Relaxed structures: RbTi5Se8

One point defect at a time was put into RbTi5Se8: Se vacancy (site 1 of 4); Se vacancy (site 3 of 4). The perfect cell has 28 atoms. Its lattice was held, and the atoms relaxed.

RbTi5Se8 (C2/m), relaxed in r2SCAN:
{"group": "C2/m", "cell": {"a": 19.009, "b": 3.634, "c": 9.182, "beta": 104.83}, "sites": [["Rb", "2a", 0, 0, 0], ["Se", "4i", 0.0733, 0, 0.6733], ["Se", "4i", 0.0885, 0.5, 0.3279], ["Se", "4i", 0.1635, 0.5, 0.9962], ["Se", "4i", 0.2438, 0.5, 0.6652], ["Ti", "2d", 0, 0.5, 0.5], ["Ti", "4i", 0.1579, 0, 0.5042], ["Ti", "4i", 0.207, 0, 0.8433]]}

RbTi5Se8 (started in C2/m), relaxed in PBEsol (doubtful: it relaxed to a cell whose proportions differ from the given one's by over 8%):
{"group": "P-1", "cell": {"a": 3.538, "b": 9.135, "c": 9.437, "alpha": 104.2, "beta": 100.81, "gamma": 90.0}, "sites": [["Rb", "1a", 0, 0, 0], ["Se", "2i", 0.0742, 0.6757, 0.1485], ["Se", "2i", 0.2547, 0.3296, 0.5092], ["Se", "2i", 0.34, 0.9997, 0.6799], ["Se", "2i", 0.4116, 0.6759, 0.8231], ["Ti", "1e", 0.5, 0.5, 0], ["Ti", "2i", 0.159, 0.5013, 0.3182], ["Ti", "2i", 0.2082, 0.8501, 0.4165]]}

A neutral Se vacancy (site 1 of 4) in RbTi5Se8 (C2/m), 28-atom cell, relaxed in r2SCAN:
27
Lattice="0 7.2673 0 2.2933 0 -8.8908 -9.5044 -1.8168 0.0616" pbc="T T T"
Rb 2.253 0.005 -8.811
Rb -7.165 1.811 -8.769
Se -0.822 5.453 -8.839
Ti -2.08 3.536 -7.569
Ti -1.989 0.077 -7.461
Se 0.01 3.658 -6.12
Se -3.04 5.448 -5.957
Se 0.165 0.005 -5.919
Se -3.156 1.813 -5.902
Se -6.288 3.693 -5.757
Se -6.291 -0.066 -5.743
Ti -1.89 -0.028 -4.463
Ti 0.994 2.099 -4.543
Ti 1.012 5.185 -4.534
Ti -1.95 3.656 -4.448
Ti -4.99 5.443 -4.436
Ti -5.362 1.818 -4.297
Se -4.037 0.011 -2.897
Se -0.883 1.804 -2.913
Se -4.034 3.622 -2.884
Se -0.881 5.468 -2.892
Se -7.383 1.815 -2.817
Ti -5.242 1.804 -1.362
Ti -5.099 5.462 -1.357
Se -6.451 3.704 -0.108
Se -6.398 -0.061 -0.045
Se -3.107 1.805 0.009

A neutral Se vacancy (site 1 of 4) in RbTi5Se8 (C2/m), 28-atom cell, relaxed in PBEsol (doubtful: it relaxed to a cell whose proportions differ from the given one's by over 8%):
27
Lattice="0 7.0767 0 2.23 0 -8.8587 -9.269 -1.7692 0.0544" pbc="T T T"
Rb 2.207 0.002 -8.808
Rb -7.021 1.766 -8.718
Ti -2.01 3.454 -7.575
Ti -1.974 0.08 -7.534
Se 0.135 -0.002 -5.974
Se 0.052 3.546 -6.034
Se -2.981 5.305 -5.979
Se -3.061 1.765 -5.911
Se -6.115 -0.043 -5.811
Se -6.117 3.586 -5.833
Ti 0.991 1.891 -4.487
Ti 1.013 5.193 -4.489
Ti -1.817 -0.059 -4.403
Ti -1.907 3.583 -4.397
Ti -4.9 5.304 -4.439
Ti -5.221 1.786 -4.35
Se -3.96 0.004 -2.863
Se -0.887 1.754 -2.858
Se -7.207 1.766 -2.824
Se -3.952 3.539 -2.843
Se -0.854 5.32 -2.816
Ti -5.099 1.76 -1.288
Ti -5.036 5.314 -1.311
Se -6.329 -0.041 -0.011
Se -2.947 1.765 -0.037
Se -6.35 3.582 -0.038
Se -2.996 5.307 0.01

A neutral Se vacancy (site 3 of 4) in RbTi5Se8 (C2/m), 28-atom cell, relaxed in r2SCAN:
27
Lattice="0 7.2673 0 2.2933 0 -8.8908 -9.5044 -1.8168 0.0616" pbc="T T T"
Rb -7.061 1.787 -8.818
Rb -7.095 5.467 -8.799
Ti -2.03 0.373 -7.294
Ti -2.092 3.21 -7.344
Se 0.065 3.721 -6.145
Se 0.145 -0.037 -5.978
Se -2.988 5.439 -5.977
Se -6.292 0.043 -5.93
Se -6.316 3.622 -5.916
Se -3.215 1.804 -5.649
Ti 1.088 2.055 -4.524
Ti 1.015 5.26 -4.451
Ti -1.821 -0.13 -4.389
Ti -5.517 1.853 -4.351
Ti -1.794 3.736 -4.392
Ti -5.315 5.45 -4.438
Se -0.927 1.82 -2.962
Se -7.466 5.484 -3.036
Se -4.103 -0.02 -2.926
Se -4.097 3.649 -2.93
Se -7.381 1.809 -2.75
Se -0.945 5.437 -2.745
Ti -5.457 5.449 -1.699
Ti -5.135 1.808 -1.269
Se -6.228 -0.083 0.01
Se -2.973 1.791 -0.013
Se -6.274 3.694 -0.021

A neutral Se vacancy (site 3 of 4) in RbTi5Se8 (C2/m), 28-atom cell, relaxed in PBEsol (doubtful: it relaxed to a cell whose proportions differ from the given one's by over 8%):
27
Lattice="0 7.0767 0 2.23 0 -8.8587 -9.269 -1.7692 0.0544" pbc="T T T"
Se -4.047 -0.024 -8.815
Rb -7.021 5.302 -8.788
Ti -1.993 0.161 -7.43
Ti -2.003 3.378 -7.435
Se 0.13 -0.049 -6.028
Se 0.122 3.592 -6.04
Se -2.998 5.307 -5.989
Se -6.094 0.01 -5.926
Se -3.106 1.77 -5.881
Se -6.109 3.531 -5.902
Ti 1.1 1.79 -4.491
Ti -1.849 -0.063 -4.429
Ti -1.842 3.601 -4.425
Ti -5.148 5.309 -4.384
Ti 1.083 5.288 -4.416
Ti -5.228 1.771 -4.326
Se -0.919 1.767 -2.932
Se -7.193 5.326 -2.874
Se -3.948 -0.015 -2.847
Se -7.188 1.753 -2.812
Se -3.95 3.553 -2.848
Se -0.93 5.308 -2.813
Ti -5.194 5.312 -1.412
Ti -5.061 1.763 -1.262
Se -2.909 1.771 0.006
Se -6.284 3.558 0.027
Rb -9.232 1.766 0.053
